Relaxed structures: Li2SrNb2O7

In Li2SrNb2O7, one O atom in 14 (site 1 of 4) was replaced by N, F or Cl. All runs used one cell of 24 atoms, in which the atoms and the lattice relaxed.

Li2SrNb2O7 (Cmcm), relaxed in PBEsol (VASP):
{"group": "Cmcm", "cell": {"a": 17.962, "b": 5.585, "c": 5.57}, "sites": [["Li", "8e", 0.2379, 0.5, 0], ["Nb", "8g", 0.1155, 0.2458, 0.75], ["O", "4c", 0, 0.2965, 0.75], ["O", "8e", 0.0945, 0, 0], ["O", "8e", 0.1164, 0.5, 0], ["O", "8g", 0.2186, 0.2173, 0.75], ["Sr", "4c", 0, 0.2553, 0.25]]}

Li2SrNb2O7 (Cmcm), relaxed in r2SCAN (VASP):
{"group": "Cmcm", "cell": {"a": 17.957, "b": 5.602, "c": 5.587}, "sites": [["Li", "8e", 0.2384, 0.5, 0], ["Nb", "8g", 0.1164, 0.2458, 0.75], ["O", "4c", 0, 0.294, 0.75], ["O", "8e", 0.096, 0, 0], ["O", "8e", 0.117, 0.5, 0], ["O", "8g", 0.2195, 0.2195, 0.75], ["Sr", "4c", 0, 0.2552, 0.25]]}

N substituting for O (site 1 of 4) in Li2SrNb2O7 (Cmcm), 1 in 14, spin-polarized, relaxed in PBEsol (VASP):
24
Lattice="-0.0015 5.5861 0 -5.6006 0.0015 0 2.8003 -0.0008 9.0017" pbc="T T T"
Sr -4.179 1.398 0.001
O -1.657 1.412 0.015
O -3.945 4.175 0.015
Sr -1.423 4.19 0.001
O 0 0 1.709
O -0.001 2.793 1.731
O -2.8 0.001 2.082
Nb -1.382 1.397 2.073
O -2.801 2.794 2.105
Nb -4.22 4.19 2.073
O -1.235 1.381 3.931
O -4.367 4.207 3.931
Li -2.8 0.001 4.263
Li -2.801 2.794 4.279
Li -0.001 2.793 4.638
Li 0 0 4.713
O 1.561 1.41 5.049
O -1.563 4.176 5.049
O 0 0 6.907
Nb 1.429 1.395 6.909
Nb -1.43 4.191 6.909
N -0.001 2.793 6.985
O -2.801 2.794 7.285
O -2.8 0.001 7.367

F substituting for O (site 1 of 4) in Li2SrNb2O7 (Cmcm), 1 in 14, spin-polarized, relaxed in PBEsol (VASP):
24
Lattice="-0.026 5.6202 0 -5.6402 0.026 0 2.8201 -0.013 8.8794" pbc="T T T"
Sr -4.198 1.463 0.081
Sr -1.468 4.184 0.081
O 0 0 1.64
O -0.013 2.81 1.738
O -2.82 0.013 1.979
Nb -1.399 1.411 2.059
O -2.833 2.823 2.094
Nb -4.267 4.235 2.059
O -1.275 1.376 3.908
O -4.391 4.27 3.908
Li -2.82 0.013 4.221
Li -2.833 2.823 4.248
Li -0.013 2.81 4.534
Li 0 0 4.672
O 1.534 1.413 4.992
O -1.56 4.207 4.992
F -0.013 2.81 6.712
O 0 0 6.858
Nb 1.499 1.324 6.853
Nb -1.525 4.296 6.853
O -2.833 2.823 7.149
O -2.82 0.013 7.239
O 1.118 1.53 8.841
O -1.144 4.09 8.841

F substituting for O (site 1 of 4) in Li2SrNb2O7 (Cmcm), 1 in 14, spin-polarized, relaxed in r2SCAN (VASP):
24
Lattice="-0.0279 5.6393 0 -5.6616 0.0279 0 2.8308 -0.014 8.8765" pbc="T T T"
Sr -4.211 1.467 0.082
Sr -1.478 4.2 0.082
O 0 0 1.66
O -0.014 2.82 1.749
O -2.831 0.014 2.004
Nb -1.402 1.417 2.077
O -2.845 2.834 2.1
Nb -4.288 4.25 2.077
O -1.283 1.387 3.923
O -4.406 4.28 3.923
Li -2.831 0.014 4.198
Li -2.845 2.834 4.249
Li -0.014 2.82 4.553
Li 0 0 4.682
O 1.537 1.415 4.975
O -1.565 4.224 4.975
F -0.014 2.82 6.698
O 0 0 6.83
Nb 1.508 1.325 6.835
Nb -1.536 4.314 6.835
O -2.845 2.834 7.127
O -2.831 0.014 7.218
O 1.129 1.522 8.833
O -1.157 4.117 8.833

Cl substituting for O (site 1 of 4) in Li2SrNb2O7 (Cmcm), 1 in 14, relaxed in PBEsol (VASP):
24
Lattice="-0.126 5.6825 0.0002 -5.6923 0.1262 -0.0145 2.869 -0.0622 9.1778" pbc="T T T"
Sr -4.32 1.603 0.072
Sr -1.669 4.276 0.265
O -0.042 0.042 1.678
O -0.129 2.883 1.737
O -2.889 0.1 1.963
O -2.966 2.898 2.046
Nb -4.489 4.437 2.029
Nb -1.544 1.541 2.103
O -1.226 1.461 3.935
O 1.059 4.289 3.869
Li 0.452 2.48 4.325
Li -3.112 5.606 4.341
Li -0.263 5.574 4.756
Li -2.451 2.571 5.051
O -4.051 1.312 5.245
O -1.879 4.482 5.286
Cl 0.441 3.396 6.656
Nb -1.754 4.437 7.138
O -0.28 0.317 7.151
Nb 1.455 1.21 7.151
O -2.617 2.667 7.236
O -3.201 5.583 7.666
O 1.156 1.597 9.101
O -1.276 4.193 9.108
